Crystal record: InB3P4 (I-42m)

This crystal was derived from InAl3P4 (I-42m; itself made from AlP by substitution) by replacing Al by B.

Structure relaxed by PBEsol in the program VASP. Also run on that structure: the hybrid HSE06@PBE (GPAW). Relaxed separately: the machine-learned potential PET-OMAD-S.

Computing times, on virtual CPUs of a shared Intel Xeon server
Method | k-points | One run
PBEsol (VASP) | 6×6×6 | not given
SCAN (GPAW) | 6×6×6 | 3.1 min on 2 CPUs
HSE06@PBE (GPAW) | 4×4×4 | 2.1 min on 2 CPUs
PET-OMAD-S | n/a | under 1 s on 1 CPU
One run is the wall time to compute the 8-atom cell from scratch, at fixed geometry with those k-points, plus any analysis of its bands, orbitals and charges, which differs between methods.

The formation energy's elemental references include orthorhombic P. The thermal expansion is from quasi-harmonic theory to first order, for the perfect crystal. Against 85 measured crystals, PBEsol's mean coefficient was typically 8% off in insulators and 12% in metals, mostly too low, and one time in ten a quarter off or more. The phonons were computed in supercells, with k-meshes of their own. The learned potential's expansion is only a rough guide: typically 10% off PBEsol's, and at times a third or more.

Band gap (eV): PBEsol gives 0.52, HSE06@PBE gives 1.27
Formation energy (eV/atom): PBEsol gives −0.089, PET-OMAD-S gives −0.102
Volume per atom (Å³): PBEsol gives 14.31, PET-OMAD-S gives 14.30
Mean linear thermal expansion coefficient at 300 K (10⁻⁶/K): PBEsol gives 3.78, PET-OMAD-S gives 3.01

In PBEsol the gap is direct; the valence edge is mainly P p and B p; the conduction edge is mainly B s and P p.

At 0 K, PBEsol finds no imaginary vibration at the zone centre.

The crystal is tetragonal (I-42m). Its primitive cell in POSCAR format:
InB3P4
1.0
-2.4392 2.4392 4.8104
2.4392 -2.4392 4.8104
2.4392 2.4392 -4.8104
B P In
3 4 1
Direct
0.75 0.25 0.5
0.25 0.75 0.5
0 0 0
0.0722 0.0722 0.4222
0.6499 0.6499 0.5778
0.9278 0.3501 0
0.3501 0.9278 0
0.5 0.5 0